Y6HgIn5 (Cmmm)

Y6HgIn5 was built from Y6AgIn5 (Cmmm) by replacing Ag by Hg.

Method
Structure relaxed by r2SCAN in the program VASP. Relaxed separately: PBEsol (Quantum ESPRESSO) and the machine-learned potential MACE-MPA-0.

Computing times, on virtual CPUs of a shared Intel Xeon server
Method | k-points | One run
r2SCAN (VASP) | 6×6×4 | not given
r2SCAN (GPAW) | 6×6×4 | 12 min on 8 CPUs
PBEsol (Quantum ESPRESSO) | 6×6×4 | not given
MS1 (VASP) | 6×6×4 | not given
MACE-MPA-0 | n/a | under 1 s on 1 CPU
One run is the wall time to compute the 12-atom cell from scratch, at fixed geometry with those k-points, plus any analysis of its bands, orbitals and charges, which differs between methods.

The density of states is a broadened average over interpolated bands, and can be 20% or more from the value at the Fermi level itself.

Properties
Formation energy (eV/atom): r2SCAN gives −0.625, PBEsol gives −0.569, MACE-MPA-0 gives −0.509
Volume per atom (Å³): r2SCAN gives 26.36, PBEsol gives 25.34, MACE-MPA-0 gives 26.80
Bulk modulus (GPa): MACE-MPA-0 gives 60
Density of states within 0.4 eV of E_F (states/eV per atom): r2SCAN gives 0.55, PBEsol gives 0.62

It has no band gap in r2SCAN, and the states at the Fermi level are mainly Y d.

Stability
At 0 K, MACE-MPA-0 finds no imaginary vibration at the zone centre.

Structure
The crystal is orthorhombic (Cmmm). Its primitive cell in extended XYZ format, in Å:
12
Lattice="0 -7.972 -2.6581 0 7.972 -2.6581 7.4627 0 0" pbc="T T T"
Y 1.845 0 0
Y 5.617 0 0
Y 1.855 -2.635 -2.658
Y 5.608 2.635 -2.658
Y 1.855 2.635 -2.658
Y 5.608 -2.635 -2.658
Hg 0 0 -2.658
In 3.731 0 -2.658
In 0 -5.326 -2.658
In 0 5.326 -2.658
In 3.731 -5.305 -2.658
In 3.731 5.305 -2.658